Relaxed structures: Cu2WO5

In Cu2WO5, one O atom in 20 (4-fold site) was replaced by N, P or S. All runs used one cell of 32 atoms, in which the atoms and the lattice relaxed.

Cu2WO5 (C2/m), spin-polarized, relaxed in r2SCAN:
{"group": "C2/m", "cell": {"a": 9.543, "b": 6.476, "c": 8.079, "beta": 120.95}, "sites": [["Cu", "4e", 0.25, 0.25, 0], ["Cu", "4i", 0.0544, 0, 0.1987], ["O", "4i", 0.1541, 0, 0.035], ["O", "4i", 0.1798, 0.5, 0.1647], ["O", "4i", 0.2459, 0.5, 0.5592], ["O", "8j", 0.0344, 0.2749, 0.7481], ["W", "4i", 0.0931, 0.5, 0.3107]]}

Cu2WO5 (C2/m), spin-polarized, relaxed in PBEsol (doubtful):
{"group": "C2/m", "cell": {"a": 9.529, "b": 6.489, "c": 8.071, "beta": 121.44}, "sites": [["Cu", "4e", 0.25, 0.25, 0], ["Cu", "4i", 0.0622, 0, 0.201], ["O", "4i", 0.153, 0, 0.0334], ["O", "4i", 0.1763, 0.5, 0.1628], ["O", "4i", 0.2405, 0.5, 0.5565], ["O", "8j", 0.0404, 0.2724, 0.7539], ["W", "4i", 0.0867, 0.5, 0.3056]]}

Cu2WO5 (C2/m), spin-polarized, relaxed in HSE06:
{"group": "C2/m", "cell": {"a": 9.616, "b": 6.567, "c": 8.249, "beta": 121.87}, "sites": [["Cu", "4e", 0.25, 0.25, 0], ["Cu", "4i", 0.0576, 0, 0.1954], ["O", "4i", 0.1548, 0, 0.0326], ["O", "4i", 0.188, 0.5, 0.1783], ["O", "4i", 0.2436, 0.5, 0.5595], ["O", "8j", 0.0312, 0.2788, 0.7542], ["W", "4i", 0.096, 0.5, 0.3119]]}

N substituting for O (4-fold site) in Cu2WO5 (C2/m), 1 in 20, spin-polarized, relaxed in r2SCAN:
32
Lattice="0 -6.5046 0 0.7099 3.2523 6.9268 -9.4915 0 0.2531" pbc="T T T"
Cu -2.372 -4.883 0.077
Cu -2.372 -1.622 0.077
Cu -7.145 -4.903 0.204
Cu -7.145 -1.602 0.204
O -3.426 -3.252 0.325
N -8.158 0 0.451
O -8.484 -3.252 1.336
O -3.726 0 1.3
Cu -0.168 0 1.349
Cu -5.001 -3.252 1.501
O -1.362 -4.715 1.791
O -1.362 -1.789 1.791
O -6.127 -5.039 1.866
O -6.127 -1.466 1.866
W -0.385 -3.252 2.157
W -5.163 0 2.294
O -4.114 -3.252 3.167
O -8.769 0 3.3
O 0.104 -3.252 3.86
O -4.746 0 4.017
W -3.646 -3.252 4.88
W -8.375 0 5.027
O -2.681 -1.787 5.275
O -2.681 1.787 5.275
O -7.404 -1.464 5.442
O -7.404 1.464 5.442
Cu -3.795 0 5.673
Cu -8.513 -3.252 5.813
O -0.331 0 5.757
O -5.051 -3.252 5.924
O -0.622 -3.252 6.732
O -5.371 0 6.852

N substituting for O (4-fold site) in Cu2WO5 (C2/m), 1 in 20, spin-polarized, relaxed in PBEsol (doubtful):
32
Lattice="0 -6.5259 0 0.6794 3.263 6.9086 -9.4492 0 0.2899" pbc="T T T"
Cu -2.364 -4.899 0.087
Cu -2.364 -1.627 0.087
Cu -7.125 -4.918 0.229
Cu -7.125 -1.608 0.229
O -3.393 -3.263 0.345
N -8.126 0 0.469
O -3.706 0 1.296
O -8.442 -3.263 1.412
Cu -0.134 0 1.352
Cu -4.947 -3.263 1.543
O -1.365 -4.749 1.731
O -1.365 -1.777 1.731
O -6.108 -5.047 1.869
O -6.108 -1.478 1.869
W -0.422 -3.263 2.141
W -5.152 0 2.287
O -4.043 -3.263 3.2
O -8.721 0 3.307
O 0.021 -3.263 3.863
O -4.747 0 4.017
W -3.629 -3.263 4.928
W -8.333 0 5.04
O -2.687 -1.777 5.349
O -2.687 1.777 5.349
O -7.394 -1.493 5.456
O -7.394 1.493 5.456
Cu -3.854 0 5.675
O -0.34 0 5.717
Cu -8.512 -3.263 5.82
O -5.077 -3.263 5.915
O -0.64 -3.263 6.715
O -5.393 0 6.875

P substituting for O (4-fold site) in Cu2WO5 (C2/m), 1 in 20, spin-polarized, relaxed in r2SCAN:
32
Lattice="0 -6.743 0 0.6298 3.3715 6.949 -9.7519 0 0.3913" pbc="T T T"
O -3.477 -3.372 0.32
P -8.428 0 0.765
O -3.732 0 1.339
O -8.717 -3.372 1.517
Cu -5.033 -3.372 1.512
Cu -0.501 0 1.593
O -1.431 -4.834 1.749
O -1.431 -1.909 1.749
O -6.129 -5.251 1.841
O -6.129 -1.492 1.841
W -0.439 -3.372 2.092
W -5.202 0 2.283
O -4.239 -3.372 3.231
O -9.317 0 3.634
O -0.04 -3.372 3.812
O -4.82 0 4.013
W -3.841 -3.372 4.961
W -8.743 0 5.311
O -2.892 -1.895 5.372
O -2.892 1.895 5.372
O -7.744 -1.468 5.641
O -7.744 1.468 5.641
Cu -3.912 0 5.692
Cu -9.064 -3.372 5.945
O -5.292 -3.372 5.947
O -0.379 0 5.989
O -0.792 -3.372 6.817
O -5.483 0 6.883
Cu -1.839 -1.69 7.039
Cu -1.839 1.69 7.039
Cu -6.586 -1.584 7.201
Cu -6.586 1.584 7.201

P substituting for O (4-fold site) in Cu2WO5 (C2/m), 1 in 20, spin-polarized, relaxed in PBEsol:
32
Lattice="0 -6.6871 0 0.6767 3.3435 6.9973 -9.5301 0 0.3081" pbc="T T T"
O -3.409 -3.344 0.279
P -8.314 0 0.666
O -3.643 0 1.258
O -8.526 -3.344 1.381
Cu -4.885 -3.344 1.531
Cu -0.495 0 1.702
O -6.063 -5.208 1.84
O -1.424 -4.825 1.753
O -1.424 -1.862 1.753
O -6.063 -1.479 1.84
W -0.446 -3.344 2.082
W -5.094 0 2.251
O -4.148 -3.344 3.268
O -9.01 0 3.587
O 0.005 -3.344 3.791
O -4.679 0 3.977
W -3.717 -3.344 4.993
W -8.456 0 5.267
O -2.745 -1.871 5.377
O -2.745 1.871 5.377
O -7.501 -1.515 5.594
O -7.501 1.515 5.594
Cu -3.796 0 5.671
Cu -8.71 -3.344 5.776
O -5.16 -3.344 6.013
O -0.338 0 5.991
O -0.513 -3.344 6.851
O -5.303 0 6.916
Cu -1.702 -1.674 7.04
Cu -1.702 1.674 7.04
Cu -6.398 -1.571 7.211
Cu -6.398 1.571 7.211

S substituting for O (4-fold site) in Cu2WO5 (C2/m), 1 in 20, spin-polarized, relaxed in r2SCAN:
32
Lattice="0 -6.6819 0 0.6152 3.341 6.935 -9.8654 0 0.4222" pbc="T T T"
O -3.528 -3.341 0.335
S -8.506 0 0.899
O -3.633 0 1.436
Cu -5.199 -3.341 1.521
Cu -0.76 0 1.612
O -1.339 -4.803 1.704
O -1.339 -1.879 1.704
O -6.049 -5.194 1.794
O -8.685 -3.341 1.757
O -6.049 -1.488 1.794
W -0.365 -3.341 2.141
W -5.159 0 2.287
O -4.291 -3.341 3.198
O 0.097 0 3.34
O -0.122 -3.341 3.894
O -4.885 0 4.036
W -3.884 -3.341 4.922
O -2.942 -1.855 5.324
W -8.969 0 5.339
O -2.942 1.855 5.324
O -7.941 -1.457 5.565
O -7.941 1.457 5.565
Cu -3.992 0 5.703
O -5.326 -3.341 5.915
Cu -9.179 -3.341 6.047
O -0.349 0 6.17
O -0.911 -3.341 6.767
O -5.616 0 6.839
Cu -1.876 -1.628 6.98
Cu -1.876 1.628 6.98
Cu -6.676 -1.604 7.135
Cu -6.676 1.604 7.135

S substituting for O (4-fold site) in Cu2WO5 (C2/m), 1 in 20, spin-polarized, relaxed in PBEsol (doubtful):
32
Lattice="0 -6.7434 0 0.6054 3.3717 6.8924 -9.7747 0 0.4256" pbc="T T T"
O -3.475 -3.372 0.325
S -8.428 0 0.792
O -3.736 0 1.343
Cu -5.022 -3.372 1.544
O -8.697 -3.372 1.627
Cu -0.512 0 1.56
O -1.415 -4.858 1.683
O -1.415 -1.885 1.683
O -6.121 -5.221 1.812
O -6.121 -1.522 1.812
W -0.45 -3.372 2.068
W -5.23 0 2.251
O -4.194 -3.372 3.227
O -9.459 0 3.684
O -0.129 -3.372 3.811
O -4.872 0 3.986
W -3.822 -3.372 4.961
W -8.798 0 5.325
O -2.904 -1.863 5.379
O -2.904 1.863 5.379
O -7.777 -1.464 5.6
Cu -3.998 0 5.645
O -7.777 1.464 5.6
Cu -9.145 -3.372 5.948
O -5.292 -3.372 5.914
O -0.355 0 6.055
O -0.9 -3.372 6.739
O -5.548 0 6.855
Cu -1.868 -1.674 6.979
Cu -1.868 1.674 6.979
Cu -6.634 -1.577 7.153
Cu -6.634 1.577 7.153

S substituting for O (4-fold site) in Cu2WO5 (C2/m), 1 in 20, spin-polarized, relaxed in HSE06:
32
Lattice="0 -6.7767 0 0.4966 3.3884 7.0436 -9.9426 0 0.6044" pbc="T T T"
O -3.536 -3.388 0.366
S -8.543 0 1.037
Cu -5.194 -3.388 1.601
Cu -0.773 0 1.64
O -1.32 -4.849 1.71
O -1.32 -1.928 1.71
O -3.62 0 1.7
O -6.03 -5.298 1.856
O -6.03 -1.478 1.856
O -8.783 -3.388 2.119
W -0.406 -3.388 2.236
W -5.19 0 2.428
O -4.331 -3.388 3.306
O 0.074 0 3.364
O -0.267 -3.388 3.999
O -5.038 0 4.189
W -4.039 -3.388 5.049
O -3.142 -1.909 5.526
O -3.142 1.909 5.526
W -9.147 0 5.577
O -5.527 -3.388 5.939
O -8.134 -1.442 5.854
Cu -4.172 0 5.883
O -8.134 1.442 5.854
O -0.485 0 6.169
Cu -9.435 -3.388 6.36
O -1.07 -3.388 6.927
Cu -2.008 -1.645 7.13
O -5.79 0 7.071
Cu -2.008 1.645 7.13
Cu -6.831 -1.623 7.369
Cu -6.831 1.623 7.369
